Relaxed structures: Sn4S7Te

In Sn4S7Te, every Sn atom was replaced by Ti, Hf or Pt. Each began in the structure of Sn4S7Te, and the atoms and the lattice relaxed within its symmetry.

Ti4S7Te (R3m), held on the lattice of Sn4S7Te, relaxed in PBEsol (VASP):
{"group": "R3m", "cell": {"a": 7.509, "c": 17.903}, "sites": [["S", "3a", 0, 0, 0.6198], ["S", "9b", 0.0327, 0.5163, 0.1351], ["S", "9b", 0.1863, 0.3727, 0.9553], ["Te", "3a", 0, 0, 0.1174], ["Ti", "3a", 0, 0, 0.362], ["Ti", "9b", 0.1796, 0.3591, 0.2099]]}
